Computed properties of ScCdSi (P-6m2)

This crystal was derived from ScAuSi (P-6m2) by replacing Au by Cd.

Structure relaxed by PBE in our DFT code. Relaxed separately: the machine-learned potential PET-OMat-S, r2SCAN (our DFT code) and PBEsol (GPAW).

Computing times, on virtual CPUs of a shared Intel Xeon (Granite Rapids) server
Method | k-points | One run
PBE (our DFT code) | 9×9×5 | 47 s on 1 CPU
PBEsol (GPAW) | 9×9×5 | not given
r2SCAN (our DFT code) | 9×9×5 | 36 s on 1 CPU
PET-OMat-S | n/a | under 1 s on 1 CPU
One run is the wall time to compute the 6-atom cell from scratch, at fixed geometry with those k-points, plus any analysis of its bands, orbitals and charges, which differs between methods.

The density of states is a broadened average over interpolated bands, and can be 20% or more from the value at the Fermi level itself. PBE: This metal's shear constants change too much with the k-mesh or smearing to give.

The crystal is hexagonal, P-6m2 (No. 187), with a = 4.488 Å, c = 6.580 Å. Its sites are Si 2h (1/3, 2/3, 0.279); Sc 1a (0, 0, 0), 1b (0, 0, 1/2); Cd 2i (2/3, 1/3, 0.230).

Method | Formation energy (eV/atom) | Volume per atom (Å³) | Bulk modulus (GPa) | Density of states within 0.4 eV of E_F (states/eV per atom)
PBE | −0.255 | 19.13 | 75 | 0.50
PET-OMat-S | −0.251 | 19.36 | 72 | n/a
r2SCAN | −0.282 | 18.84 | 81 | 0.44
PBEsol | −0.349 | 18.23 | n/a | 0.46

It has no band gap in PBE, and the states at the Fermi level are mainly Sc d.

At 0 K, PBE finds no imaginary vibration at the zone centre, though PET-OMat-S finds it unstable, with imaginary vibration in a supercell of 48 atoms (down to 50i cm⁻¹).